Tetragonal Y3Fe2Hg from first principles

Y3Fe2Hg was built from Y3Co2Zn (P4/mmm) by replacing Co by Fe, then replacing Zn by Hg.

Structure relaxed by PBEsol in our DFT code. Relaxed separately: the hybrid HSE06 (our DFT code), the machine-learned potential PET-OMat-S and r2SCAN (our DFT code).

Computing times, on virtual CPUs of a shared AMD EPYC server
Method | k-points | One run
PBEsol (our DFT code) | 11×11×4 | 66 s on 1 CPU
r2SCAN (our DFT code) | 11×11×4 | 68 s on 1 CPU
TASK (VASP) | 11×11×4 | not given
HISS (our DFT code) | 9×9×3 | 64 s on 8 CPUs
HSE06 (our DFT code) | 9×9×3 | 66 s on 8 CPUs
PET-OMat-S | n/a | under 1 s on 1 CPU
PBEsol+DMFT (w2dynamics) | 12×12×4 | not given
One run is the wall time to compute the 6-atom cell from scratch, at fixed geometry with those k-points, plus any analysis of its bands, orbitals and charges, which differs between methods. DMFT's k-points and times are for primitive cells, which can have fewer atoms, and one run covers its bands and all the iterations of its loop.

HSE06 tends to make a metal's bands too wide and its moments too large, so a GGA is often nearer to measurement. The density of states is a broadened average over interpolated bands, and can be 20% or more from the value at the Fermi level itself. Bulk Y3Fe2Hg was computed with parallel spins. At its relaxed geometry under PBEsol, one antiparallel start ends about 20 meV per magnetic atom lower, so the moment, gap and stability given are not the ground state's.

Property | Method and value
Formation energy (eV/atom) | PBEsol gives −0.064, PET-OMat-S gives −0.057
Spin moment per atom (μB) | PBEsol gives 0.42, HSE06 gives 0.93, r2SCAN gives 0.62
Volume per atom (Å³) | PBEsol gives 20.57, PET-OMat-S gives 21.38
Bulk modulus (GPa) | PBEsol gives 69, PET-OMat-S gives 51
Density of states at E_F (states/eV per atom) | PBEsol gives 1.37, HSE06 gives 0.42, r2SCAN gives 0.86
Shear modulus (GPa) | PBEsol gives 27, PET-OMat-S gives 25
Debye temperature from elasticity (K) | PBEsol gives 226, PET-OMat-S gives 218

It has no band gap in PBEsol, and the states at the Fermi level are mainly Fe d. It has none in HISS or HSE06 either. Dynamical mean-field theory (PBEsol+DMFT in w2dynamics; U = 6.6 eV and J = 0.82 eV on Fe d) describes the paramagnet at 600 K. Such results depend on U and J. The paramagnet is a metal whose quasiparticles are damped, so its mass enhancement is rough. It has a mass enhancement of 2.1 and unscreened d moments of up to 1.2 μB.

At 0 K, PBEsol finds no imaginary vibration at the zone centre.

data_Y3Fe2Hg
_symmetry_space_group_name_H-M 'P4/mmm'
_symmetry_Int_Tables_number 123
_cell_length_a 3.406
_cell_length_b 3.406
_cell_length_c 10.639
_cell_angle_alpha 90
_cell_angle_beta 90
_cell_angle_gamma 90
loop_
_atom_site_label
_atom_site_fract_x
_atom_site_fract_y
_atom_site_fract_z
Fe1 0.5 0.5 0.1517
Hg1 0.5 0.5 0.5
Y1 0 0 0
Y2 0 0 0.3049